Relaxed structures: CdZn5S3Se3

In CdZn5S3Se3, every Cd atom was replaced by Mg or Hg. Each began in the structure of CdZn5S3Se3, and the atoms and the lattice relaxed within its symmetry.

CdZn5S3Se3 (P3m1), relaxed in r2SCAN (our DFT code):
{"group": "P3m1", "cell": {"a": 3.961, "c": 19.496}, "sites": [["Cd", "1b", "1/3", "2/3", 0.6698], ["S", "1a", 0, 0, 0.1251], ["S", "1a", 0, 0, 0.6182], ["S", "1b", "1/3", "2/3", 0.8], ["Se", "1b", "1/3", "2/3", 0.2869], ["Se", "1c", "2/3", "1/3", 0.4557], ["Se", "1c", "2/3", "1/3", 0.9619], ["Zn", "1a", 0, 0, 0.0056], ["Zn", "1a", 0, 0, 0.4992], ["Zn", "1b", "1/3", "2/3", 0.1611], ["Zn", "1c", "2/3", "1/3", 0.3303], ["Zn", "1c", "2/3", "1/3", 0.8362]]}

CdZn5S3Se3 (P3m1), relaxed in PBEsol (our DFT code):
{"group": "P3m1", "cell": {"a": 3.936, "c": 19.364}, "sites": [["Cd", "1b", "1/3", "2/3", 0.6699], ["S", "1a", 0, 0, 0.1251], ["S", "1a", 0, 0, 0.6187], ["S", "1b", "1/3", "2/3", 0.7998], ["Se", "1b", "1/3", "2/3", 0.2868], ["Se", "1c", "2/3", "1/3", 0.456], ["Se", "1c", "2/3", "1/3", 0.9616], ["Zn", "1a", 0, 0, 0.0055], ["Zn", "1a", 0, 0, 0.4996], ["Zn", "1b", "1/3", "2/3", 0.1608], ["Zn", "1c", "2/3", "1/3", 0.3304], ["Zn", "1c", "2/3", "1/3", 0.8356]]}

CdZn5S3Se3 (P3m1), relaxed in PBEsol+U (VASP):
{"group": "P3m1", "cell": {"a": 3.914, "c": 19.268}, "sites": [["Cd", "1b", "1/3", "2/3", 0.6703], ["S", "1a", 0, 0, 0.1253], ["S", "1a", 0, 0, 0.6174], ["S", "1b", "1/3", "2/3", 0.801], ["Se", "1b", "1/3", "2/3", 0.2865], ["Se", "1c", "2/3", "1/3", 0.4553], ["Se", "1c", "2/3", "1/3", 0.9623], ["Zn", "1a", 0, 0, 0.0061], ["Zn", "1a", 0, 0, 0.4987], ["Zn", "1b", "1/3", "2/3", 0.1607], ["Zn", "1c", "2/3", "1/3", 0.3299], ["Zn", "1c", "2/3", "1/3", 0.8365]]}

CdZn5S3Se3 (P3m1), relaxed in PBEsol+D3 (SIESTA):
{"group": "P3m1", "cell": {"a": 3.928, "c": 19.336}, "sites": [["Cd", "1b", "1/3", "2/3", 0.67], ["S", "1a", 0, 0, 0.1253], ["S", "1a", 0, 0, 0.6198], ["S", "1b", "1/3", "2/3", 0.7993], ["Se", "1b", "1/3", "2/3", 0.2863], ["Se", "1c", "2/3", "1/3", 0.4564], ["Se", "1c", "2/3", "1/3", 0.961], ["Zn", "1a", 0, 0, 0.0058], ["Zn", "1a", 0, 0, 0.5008], ["Zn", "1b", "1/3", "2/3", 0.1599], ["Zn", "1c", "2/3", "1/3", 0.3307], ["Zn", "1c", "2/3", "1/3", 0.8346]]}

MgZn5S3Se3 (P3m1), relaxed in r2SCAN (our DFT code):
{"group": "P3m1", "cell": {"a": 3.941, "c": 19.312}, "sites": [["Mg", "1b", "1/3", "2/3", 0.6676], ["S", "1a", 0, 0, 0.1243], ["S", "1a", 0, 0, 0.6245], ["S", "1b", "1/3", "2/3", 0.7948], ["Se", "1b", "1/3", "2/3", 0.288], ["Se", "1c", "2/3", "1/3", 0.459], ["Se", "1c", "2/3", "1/3", 0.9591], ["Zn", "1a", 0, 0, 0.0036], ["Zn", "1a", 0, 0, 0.5038], ["Zn", "1b", "1/3", "2/3", 0.1609], ["Zn", "1c", "2/3", "1/3", 0.3323], ["Zn", "1c", "2/3", "1/3", 0.8321]]}

MgZn5S3Se3 (P3m1), relaxed in PBEsol (our DFT code):
{"group": "P3m1", "cell": {"a": 3.92, "c": 19.218}, "sites": [["Mg", "1b", "1/3", "2/3", 0.6679], ["S", "1a", 0, 0, 0.1245], ["S", "1a", 0, 0, 0.624], ["S", "1b", "1/3", "2/3", 0.7956], ["Se", "1b", "1/3", "2/3", 0.2878], ["Se", "1c", "2/3", "1/3", 0.4587], ["Se", "1c", "2/3", "1/3", 0.9593], ["Zn", "1a", 0, 0, 0.0038], ["Zn", "1a", 0, 0, 0.5035], ["Zn", "1b", "1/3", "2/3", 0.1607], ["Zn", "1c", "2/3", "1/3", 0.3321], ["Zn", "1c", "2/3", "1/3", 0.8324]]}

MgZn5S3Se3 (P3m1), relaxed in PBEsol+U (VASP):
{"group": "P3m1", "cell": {"a": 3.896, "c": 19.116}, "sites": [["Mg", "1b", "1/3", "2/3", 0.6681], ["S", "1a", 0, 0, 0.1245], ["S", "1a", 0, 0, 0.623], ["S", "1b", "1/3", "2/3", 0.7963], ["Se", "1b", "1/3", "2/3", 0.2875], ["Se", "1c", "2/3", "1/3", 0.4583], ["Se", "1c", "2/3", "1/3", 0.9597], ["Zn", "1a", 0, 0, 0.0042], ["Zn", "1a", 0, 0, 0.503], ["Zn", "1b", "1/3", "2/3", 0.1606], ["Zn", "1c", "2/3", "1/3", 0.3318], ["Zn", "1c", "2/3", "1/3", 0.833]]}

MgZn5S3Se3 (P3m1), relaxed in PBEsol+D3 (SIESTA):
{"group": "P3m1", "cell": {"a": 3.915, "c": 19.214}, "sites": [["Mg", "1b", "1/3", "2/3", 0.6681], ["S", "1a", 0, 0, 0.1247], ["S", "1a", 0, 0, 0.6247], ["S", "1b", "1/3", "2/3", 0.7953], ["Se", "1b", "1/3", "2/3", 0.287], ["Se", "1c", "2/3", "1/3", 0.4586], ["Se", "1c", "2/3", "1/3", 0.9591], ["Zn", "1a", 0, 0, 0.0044], ["Zn", "1a", 0, 0, 0.5041], ["Zn", "1b", "1/3", "2/3", 0.1598], ["Zn", "1c", "2/3", "1/3", 0.3321], ["Zn", "1c", "2/3", "1/3", 0.8321]]}

HgZn5S3Se3 (P3m1), relaxed in r2SCAN (our DFT code):
{"group": "P3m1", "cell": {"a": 3.963, "c": 19.538}, "sites": [["Hg", "1b", "1/3", "2/3", 0.6716], ["S", "1a", 0, 0, 0.1251], ["S", "1a", 0, 0, 0.6166], ["S", "1b", "1/3", "2/3", 0.8014], ["Se", "1b", "1/3", "2/3", 0.2865], ["Se", "1c", "2/3", "1/3", 0.4549], ["Se", "1c", "2/3", "1/3", 0.9623], ["Zn", "1a", 0, 0, 0.0059], ["Zn", "1a", 0, 0, 0.4982], ["Zn", "1b", "1/3", "2/3", 0.161], ["Zn", "1c", "2/3", "1/3", 0.3298], ["Zn", "1c", "2/3", "1/3", 0.8367]]}

HgZn5S3Se3 (P3m1), relaxed in PBEsol (our DFT code):
{"group": "P3m1", "cell": {"a": 3.94, "c": 19.4}, "sites": [["Hg", "1b", "1/3", "2/3", 0.6714], ["S", "1a", 0, 0, 0.1252], ["S", "1a", 0, 0, 0.6173], ["S", "1b", "1/3", "2/3", 0.8011], ["Se", "1b", "1/3", "2/3", 0.2865], ["Se", "1c", "2/3", "1/3", 0.4552], ["Se", "1c", "2/3", "1/3", 0.962], ["Zn", "1a", 0, 0, 0.0058], ["Zn", "1a", 0, 0, 0.4986], ["Zn", "1b", "1/3", "2/3", 0.1607], ["Zn", "1c", "2/3", "1/3", 0.33], ["Zn", "1c", "2/3", "1/3", 0.8362]]}

HgZn5S3Se3 (P3m1), relaxed in PBEsol+U (VASP):
{"group": "P3m1", "cell": {"a": 3.918, "c": 19.304}, "sites": [["Hg", "1b", "1/3", "2/3", 0.672], ["S", "1a", 0, 0, 0.1253], ["S", "1a", 0, 0, 0.616], ["S", "1b", "1/3", "2/3", 0.8023], ["Se", "1b", "1/3", "2/3", 0.2861], ["Se", "1c", "2/3", "1/3", 0.4546], ["Se", "1c", "2/3", "1/3", 0.9626], ["Zn", "1a", 0, 0, 0.0064], ["Zn", "1a", 0, 0, 0.4978], ["Zn", "1b", "1/3", "2/3", 0.1606], ["Zn", "1c", "2/3", "1/3", 0.3294], ["Zn", "1c", "2/3", "1/3", 0.837]]}

HgZn5S3Se3 (P3m1), relaxed in PBEsol+D3 (SIESTA):
{"group": "P3m1", "cell": {"a": 3.93, "c": 19.382}, "sites": [["Hg", "1b", "1/3", "2/3", 0.6716], ["S", "1a", 0, 0, 0.1253], ["S", "1a", 0, 0, 0.6182], ["S", "1b", "1/3", "2/3", 0.8009], ["Se", "1b", "1/3", "2/3", 0.2858], ["Se", "1c", "2/3", "1/3", 0.4554], ["Se", "1c", "2/3", "1/3", 0.9615], ["Zn", "1a", 0, 0, 0.0062], ["Zn", "1a", 0, 0, 0.4996], ["Zn", "1b", "1/3", "2/3", 0.1598], ["Zn", "1c", "2/3", "1/3", 0.3301], ["Zn", "1c", "2/3", "1/3", 0.8355]]}

MgZn5S3Se3 (P3m1), held on the lattice of CdZn5S3Se3, relaxed in r2SCAN (our DFT code):
{"group": "P3m1", "cell": {"a": 3.961, "c": 19.497}, "sites": [["Mg", "1b", "1/3", "2/3", 0.6675], ["S", "1a", 0, 0, 0.1242], ["S", "1a", 0, 0, 0.6242], ["S", "1b", "1/3", "2/3", 0.7946], ["Se", "1b", "1/3", "2/3", 0.288], ["Se", "1c", "2/3", "1/3", 0.4589], ["Se", "1c", "2/3", "1/3", 0.9591], ["Zn", "1a", 0, 0, 0.0037], ["Zn", "1a", 0, 0, 0.5038], ["Zn", "1b", "1/3", "2/3", 0.1611], ["Zn", "1c", "2/3", "1/3", 0.3324], ["Zn", "1c", "2/3", "1/3", 0.8325]]}

MgZn5S3Se3 (P3m1), held on the lattice of CdZn5S3Se3, relaxed in PBEsol (our DFT code):
{"group": "P3m1", "cell": {"a": 3.936, "c": 19.364}, "sites": [["Mg", "1b", "1/3", "2/3", 0.6678], ["S", "1a", 0, 0, 0.1243], ["S", "1a", 0, 0, 0.6237], ["S", "1b", "1/3", "2/3", 0.7955], ["Se", "1b", "1/3", "2/3", 0.2877], ["Se", "1c", "2/3", "1/3", 0.4585], ["Se", "1c", "2/3", "1/3", 0.9593], ["Zn", "1a", 0, 0, 0.004], ["Zn", "1a", 0, 0, 0.5034], ["Zn", "1b", "1/3", "2/3", 0.1609], ["Zn", "1c", "2/3", "1/3", 0.3322], ["Zn", "1c", "2/3", "1/3", 0.8327]]}

MgZn5S3Se3 (P3m1), held on the lattice of CdZn5S3Se3, relaxed in PBEsol+U (VASP):
{"group": "P3m1", "cell": {"a": 3.914, "c": 19.267}, "sites": [["Mg", "1b", "1/3", "2/3", 0.668], ["S", "1a", 0, 0, 0.1244], ["S", "1a", 0, 0, 0.6228], ["S", "1b", "1/3", "2/3", 0.7962], ["Se", "1b", "1/3", "2/3", 0.2875], ["Se", "1c", "2/3", "1/3", 0.4582], ["Se", "1c", "2/3", "1/3", 0.9597], ["Zn", "1a", 0, 0, 0.0043], ["Zn", "1a", 0, 0, 0.503], ["Zn", "1b", "1/3", "2/3", 0.1608], ["Zn", "1c", "2/3", "1/3", 0.332], ["Zn", "1c", "2/3", "1/3", 0.8332]]}

MgZn5S3Se3 (P3m1), held on the lattice of CdZn5S3Se3, relaxed in PBEsol+D3 (SIESTA):
{"group": "P3m1", "cell": {"a": 3.928, "c": 19.337}, "sites": [["Mg", "1b", "1/3", "2/3", 0.6681], ["S", "1a", 0, 0, 0.1245], ["S", "1a", 0, 0, 0.6244], ["S", "1b", "1/3", "2/3", 0.7952], ["Se", "1b", "1/3", "2/3", 0.287], ["Se", "1c", "2/3", "1/3", 0.4585], ["Se", "1c", "2/3", "1/3", 0.9591], ["Zn", "1a", 0, 0, 0.0045], ["Zn", "1a", 0, 0, 0.5041], ["Zn", "1b", "1/3", "2/3", 0.16], ["Zn", "1c", "2/3", "1/3", 0.3322], ["Zn", "1c", "2/3", "1/3", 0.8323]]}
